Relaxed structures: CuH

Biaxial strain was applied to CuH in the (10-10) plane. Positive strain is tensile. The atoms and the rest of the lattice relaxed, so that the only stress is the imposed one.

CuH (P63mc), -2% biaxial strain in the (10-10) plane, relaxed in PBEsol (GPAW):
{"group": "Cmc2_1", "cell": {"a": 2.772, "b": 5.025, "c": 4.409}, "sites": [["Cu", "4a", 0, 0.3337, 0.0062], ["H", "4a", 0, 0.3392, 0.6188]]}

CuH (P63mc), -1% biaxial strain in the (10-10) plane, relaxed in PBEsol (GPAW):
{"group": "Cmc2_1", "cell": {"a": 2.8, "b": 4.961, "c": 4.454}, "sites": [["Cu", "4a", 0, 0.3334, 0.0049], ["H", "4a", 0, 0.3364, 0.6201]]}

CuH (P63mc), +1% biaxial strain in the (10-10) plane, relaxed in PBEsol (GPAW):
{"group": "Cmc2_1", "cell": {"a": 2.857, "b": 4.84, "c": 4.544}, "sites": [["Cu", "4a", 0, 0.3337, 0.4974], ["H", "4a", 0, 0.3301, 0.8776]]}

CuH (P63mc), +2% biaxial strain in the (10-10) plane, relaxed in PBEsol (GPAW):
{"group": "Cmc2_1", "cell": {"a": 2.885, "b": 4.784, "c": 4.589}, "sites": [["Cu", "4a", 0, 0.3338, 0.4985], ["H", "4a", 0, 0.3271, 0.8765]]}

CuH (P63mc), +2% biaxial strain in the (10-10) plane, other dimensions held, relaxed in PBEsol (GPAW):
{"group": "Cmc2_1", "cell": {"a": 2.885, "b": 4.899, "c": 4.589}, "sites": [["Cu", "4a", 0, 0.3334, 0.4974], ["H", "4a", 0, 0.3307, 0.8776]]}
